Relaxed structures: Hf3Ge2

In Hf3Ge2, every Hf atom was replaced by Li, Al or Ga. Each began in the structure of Hf3Ge2, and the atoms and the lattice relaxed within its symmetry.

Li3Ge2 (P4/mbm), unstable to distortion according to a learned potential, relaxed in PBE (GPAW):
{"group": "P4/mbm", "cell": {"a": 7.288, "c": 3.229}, "sites": [["Ge", "4g", 0.1221, 0.3779, 0], ["Li", "2a", 0, 0, 0], ["Li", "4h", 0.178, 0.678, 0.5]]}

Li3Ge2 (P4/mbm), unstable to distortion according to a learned potential, relaxed in PBEsol (VASP):
{"group": "P4/mbm", "cell": {"a": 7.234, "c": 3.161}, "sites": [["Ge", "4g", 0.1225, 0.3775, 0], ["Li", "2a", 0, 0, 0], ["Li", "4h", 0.1782, 0.6782, 0.5]]}

Al3Ge2 (P4/mbm), unstable to distortion according to a learned potential, relaxed in PBE (GPAW):
{"group": "P4/mbm", "cell": {"a": 7.656, "c": 3.107}, "sites": [["Al", "2a", 0, 0, 0], ["Al", "4h", 0.1372, 0.6372, 0.5], ["Ge", "4g", 0.1616, 0.3384, 0]]}

Al3Ge2 (P4/mbm), unstable to distortion according to a learned potential, relaxed in PBEsol (VASP):
{"group": "P4/mbm", "cell": {"a": 7.591, "c": 3.068}, "sites": [["Al", "2a", 0, 0, 0], ["Al", "4h", 0.1377, 0.6377, 0.5], ["Ge", "4g", 0.161, 0.339, 0]]}

Ga3Ge2 (P4/mbm), unstable to distortion according to a learned potential, relaxed in PBE (GPAW):
{"group": "P4/mbm", "cell": {"a": 7.163, "c": 3.922}, "sites": [["Ga", "2a", 0, 0, 0], ["Ga", "4h", 0.171, 0.671, 0.5], ["Ge", "4g", 0.1339, 0.3661, 0]]}

Ga3Ge2 (P4/mbm), unstable to distortion according to a learned potential, relaxed in PBEsol (VASP):
{"group": "P4/mbm", "cell": {"a": 7.058, "c": 3.814}, "sites": [["Ga", "2a", 0, 0, 0], ["Ga", "4h", 0.1691, 0.6691, 0.5], ["Ge", "4g", 0.1356, 0.3644, 0]]}

Ga3Ge2 (P4/mbm), held on the lattice of Hf3Ge2, relaxed in r2SCAN (VASP):
{"group": "P4/mbm", "cell": {"a": 7.104, "c": 3.697}, "sites": [["Ga", "2a", 0, 0, 0], ["Ga", "4h", 0.1674, 0.6674, 0.5], ["Ge", "4g", 0.1347, 0.3653, 0]]}

Ga3Ge2 (P4/mbm), held on the lattice of Hf3Ge2, relaxed in PBE (GPAW):
{"group": "P4/mbm", "cell": {"a": 7.168, "c": 3.708}, "sites": [["Ga", "2a", 0, 0, 0], ["Ga", "4h", 0.1678, 0.6678, 0.5], ["Ge", "4g", 0.1343, 0.3657, 0]]}

Ga3Ge2 (P4/mbm), held on the lattice of Hf3Ge2, relaxed in PBEsol (VASP):
{"group": "P4/mbm", "cell": {"a": 7.089, "c": 3.654}, "sites": [["Ga", "2a", 0, 0, 0], ["Ga", "4h", 0.1661, 0.6661, 0.5], ["Ge", "4g", 0.136, 0.364, 0]]}
